Monoclinic Ta2CoAgCu4 from first principles

This crystal was modelled from TaNiCu2 (Pmmn) by replacing Ni by Co, then making a 2 + 2 superlattice of Co and Ag (010) planes (on the ordered crystal's own axes).

r2SCAN: meta-GGA DFT (VASP), gave the structure
PBEsol: plane-wave DFT (GPAW), relaxed for itself

Computing times, on virtual CPUs of a shared Intel Xeon server
Method | k-points | One run
r2SCAN (VASP) | 7×7×3 | not given
r2SCAN (GPAW) | 7×7×3 | 7.8 min on 8 CPUs
PBEsol (GPAW) | 7×7×3 | 3.8 min on 8 CPUs
One run is the wall time to compute the 16-atom cell from scratch, at fixed geometry with those k-points, plus any analysis of its bands, orbitals and charges, which differs between methods.

The properties listed below are for a state with no moment on Co. The density of states is a broadened average over interpolated bands, and can be 20% or more from the value at the Fermi level itself.

Formation energy (eV/atom): r2SCAN gives 0.144, PBEsol gives 0.074
Volume per atom (Å³): r2SCAN gives 13.54, PBEsol gives 13.37
Density of states within 0.4 eV of E_F (states/eV per atom): r2SCAN gives 0.50, PBEsol gives 0.53

It has no band gap in r2SCAN. The machine-learned potential SevenNet-0 has no result, as it relaxes the crystal to another structure.

In r2SCAN it is unstable against its elements.

The crystal is monoclinic (P21/m). Its primitive cell in POSCAR format:
Ta2CoAgCu4
1.0
0 -4.3468 0
-4.6032 0 -0.0464
-0.0989 0 -10.8266
Ag Co Cu Ta
2 2 8 4
Direct
0.5 0.8189 0.9974
0 0.1811 0.7526
0.5 0.8372 0.4986
0 0.1628 0.2514
0.5 0.3295 0.6105
0.5 0.3631 0.1399
0 0.6369 0.6101
0 0.6705 0.1395
0.5 0.3282 0.8761
0.5 0.3625 0.3788
0 0.6718 0.8739
0 0.6375 0.3712
0.5 0.813 0.7273
0.5 0.8777 0.2643
0 0.187 0.0227
0 0.1223 0.4857